Relaxed structures: Ca3LaPd4

In Ca3LaPd4, one La atom in 4 was replaced by Sr, Y or Ba. All runs used one cell of 32 atoms, in which the atoms and the lattice relaxed.

Ca3LaPd4 (P4/mmm), relaxed in r2SCAN:
{"group": "P4/mmm", "cell": {"a": 3.568, "c": 14.071}, "sites": [["Ca", "1a", 0, 0, 0], ["Ca", "2g", 0, 0, 0.2423], ["La", "1b", 0, 0, 0.5], ["Pd", "2h", 0.5, 0.5, 0.122], ["Pd", "2h", 0.5, 0.5, 0.3712]]}

Ca3LaPd4 (P4/mmm), relaxed in PBEsol:
{"group": "P4/mmm", "cell": {"a": 3.53, "c": 13.901}, "sites": [["Ca", "1a", 0, 0, 0], ["Ca", "2g", 0, 0, 0.2426], ["La", "1b", 0, 0, 0.5], ["Pd", "2h", 0.5, 0.5, 0.1222], ["Pd", "2h", 0.5, 0.5, 0.3728]]}

Ca3LaPd4 (P4/mmm), relaxed in HSE03:
{"group": "P4/mmm", "cell": {"a": 3.592, "c": 14.259}, "sites": [["Ca", "1a", 0, 0, 0], ["Ca", "2g", 0, 0, 0.2434], ["La", "1b", 0, 0, 0.5], ["Pd", "2h", 0.5, 0.5, 0.1227], ["Pd", "2h", 0.5, 0.5, 0.3736]]}

Ca3LaPd4 (P4/mmm), relaxed in HSE06:
{"group": "P4/mmm", "cell": {"a": 3.591, "c": 14.256}, "sites": [["Ca", "1a", 0, 0, 0], ["Ca", "2g", 0, 0, 0.2434], ["La", "1b", 0, 0, 0.5], ["Pd", "2h", 0.5, 0.5, 0.1227], ["Pd", "2h", 0.5, 0.5, 0.3735]]}

Sr substituting for La in Ca3LaPd4 (P4/mmm), 1 in 4, relaxed in r2SCAN:
{"group": "I4/mmm", "cell": {"a": 7.142, "c": 28.073}, "sites": [["Ca", "4d", 0, 0.5, 0.25], ["Ca", "4e", 0, 0, 0.126], ["Ca", "4e", 0, 0, 0.2495], ["Ca", "4e", 0, 0, 0.3696], ["Ca", "8g", 0, 0.5, 0.1286], ["La", "2b", 0, 0, 0.5], ["La", "4c", 0, 0.5, 0], ["Pd", "16m", 0.2393, 0.2393, 0.4345], ["Pd", "16m", 0.2468, 0.2468, 0.189], ["Sr", "2a", 0, 0, 0]]}

Sr substituting for La in Ca3LaPd4 (P4/mmm), 1 in 4, relaxed in PBEsol:
{"group": "I4/mmm", "cell": {"a": 7.067, "c": 27.73}, "sites": [["Ca", "4d", 0, 0.5, 0.25], ["Ca", "4e", 0, 0, 0.1258], ["Ca", "4e", 0, 0, 0.2497], ["Ca", "4e", 0, 0, 0.3696], ["Ca", "8g", 0, 0.5, 0.1284], ["La", "2b", 0, 0, 0.5], ["La", "4c", 0, 0.5, 0], ["Pd", "16m", 0.2389, 0.2389, 0.4352], ["Pd", "16m", 0.2464, 0.2464, 0.1889], ["Sr", "2a", 0, 0, 0]]}

Sr substituting for La in Ca3LaPd4 (P4/mmm), 1 in 4, relaxed in HSE06:
{"group": "I4/mmm", "cell": {"a": 7.196, "c": 28.37}, "sites": [["Ca", "4d", 0, 0.5, 0.25], ["Ca", "4e", 0, 0, 0.1256], ["Ca", "4e", 0, 0, 0.2495], ["Ca", "4e", 0, 0, 0.3703], ["Ca", "8g", 0, 0.5, 0.1281], ["La", "2b", 0, 0, 0.5], ["La", "4c", 0, 0.5, 0], ["Pd", "16m", 0.2392, 0.2392, 0.4355], ["Pd", "16m", 0.247, 0.247, 0.1886], ["Sr", "2a", 0, 0, 0]]}

Y substituting for La in Ca3LaPd4 (P4/mmm), 1 in 4, relaxed in r2SCAN:
{"group": "I4/mmm", "cell": {"a": 7.107, "c": 28.157}, "sites": [["Ca", "4d", 0, 0.5, 0.25], ["Ca", "4e", 0, 0, 0.1284], ["Ca", "4e", 0, 0, 0.25], ["Ca", "4e", 0, 0, 0.3722], ["Ca", "8g", 0, 0.5, 0.1283], ["La", "2b", 0, 0, 0.5], ["La", "4c", 0, 0.5, 0], ["Pd", "16m", 0.2428, 0.2428, 0.0624], ["Pd", "16m", 0.2492, 0.2492, 0.3112], ["Y", "2a", 0, 0, 0]]}

Y substituting for La in Ca3LaPd4 (P4/mmm), 1 in 4, relaxed in PBEsol:
{"group": "I4/mmm", "cell": {"a": 7.035, "c": 27.813}, "sites": [["Ca", "4d", 0, 0.5, 0.25], ["Ca", "4e", 0, 0, 0.1283], ["Ca", "4e", 0, 0, 0.25], ["Ca", "4e", 0, 0, 0.3723], ["Ca", "8g", 0, 0.5, 0.1282], ["La", "2b", 0, 0, 0.5], ["La", "4c", 0, 0.5, 0], ["Pd", "16m", 0.2436, 0.2436, 0.0618], ["Pd", "16m", 0.2492, 0.2492, 0.3112], ["Y", "2a", 0, 0, 0]]}

Y substituting for La in Ca3LaPd4 (P4/mmm), 1 in 4, relaxed in HSE06:
{"group": "I4/mmm", "cell": {"a": 7.152, "c": 28.512}, "sites": [["Ca", "4d", 0, 0.5, 0.25], ["Ca", "4e", 0, 0, 0.1278], ["Ca", "4e", 0, 0, 0.2499], ["Ca", "4e", 0, 0, 0.3726], ["Ca", "8g", 0, 0.5, 0.1278], ["La", "2b", 0, 0, 0.5], ["La", "4c", 0, 0.5, 0], ["Pd", "16m", 0.2429, 0.2429, 0.0612], ["Pd", "16m", 0.249, 0.249, 0.3115], ["Y", "2a", 0, 0, 0]]}

Ba substituting for La in Ca3LaPd4 (P4/mmm), 1 in 4, relaxed in r2SCAN:
{"group": "I4/mmm", "cell": {"a": 7.159, "c": 28.158}, "sites": [["Ba", "2a", 0, 0, 0], ["Ca", "4d", 0, 0.5, 0.25], ["Ca", "4e", 0, 0, 0.1265], ["Ca", "4e", 0, 0, 0.2493], ["Ca", "4e", 0, 0, 0.3682], ["Ca", "8g", 0, 0.5, 0.1291], ["La", "2b", 0, 0, 0.5], ["La", "4c", 0, 0.5, 0], ["Pd", "16m", 0.234, 0.234, 0.4329], ["Pd", "16m", 0.2464, 0.2464, 0.1892]]}

Ba substituting for La in Ca3LaPd4 (P4/mmm), 1 in 4, relaxed in PBEsol:
{"group": "I4/mmm", "cell": {"a": 7.079, "c": 27.82}, "sites": [["Ba", "2a", 0, 0, 0], ["Ca", "4d", 0, 0.5, 0.25], ["Ca", "4e", 0, 0, 0.1261], ["Ca", "4e", 0, 0, 0.2495], ["Ca", "4e", 0, 0, 0.3684], ["Ca", "8g", 0, 0.5, 0.1289], ["La", "2b", 0, 0, 0.5], ["La", "4c", 0, 0.5, 0], ["Pd", "16m", 0.2342, 0.2342, 0.4337], ["Pd", "16m", 0.2459, 0.2459, 0.1891]]}

Ba substituting for La in Ca3LaPd4 (P4/mmm), 1 in 4, relaxed in HSE03:
{"group": "I4/mmm", "cell": {"a": 7.214, "c": 28.454}, "sites": [["Ba", "2a", 0, 0, 0], ["Ca", "4d", 0, 0.5, 0.25], ["Ca", "4e", 0, 0, 0.1262], ["Ca", "4e", 0, 0, 0.2493], ["Ca", "4e", 0, 0, 0.3692], ["Ca", "8g", 0, 0.5, 0.1285], ["La", "2b", 0, 0, 0.5], ["La", "4c", 0, 0.5, 0], ["Pd", "16m", 0.2343, 0.2343, 0.434], ["Pd", "16m", 0.2465, 0.2465, 0.1889]]}

Ba substituting for La in Ca3LaPd4 (P4/mmm), 1 in 4, relaxed in HSE06:
{"group": "I4/mmm", "cell": {"a": 7.212, "c": 28.447}, "sites": [["Ba", "2a", 0, 0, 0], ["Ca", "4d", 0, 0.5, 0.25], ["Ca", "4e", 0, 0, 0.1261], ["Ca", "4e", 0, 0, 0.2493], ["Ca", "4e", 0, 0, 0.3692], ["Ca", "8g", 0, 0.5, 0.1285], ["La", "2b", 0, 0, 0.5], ["La", "4c", 0, 0.5, 0], ["Pd", "16m", 0.2342, 0.2342, 0.4339], ["Pd", "16m", 0.2465, 0.2465, 0.1888]]}
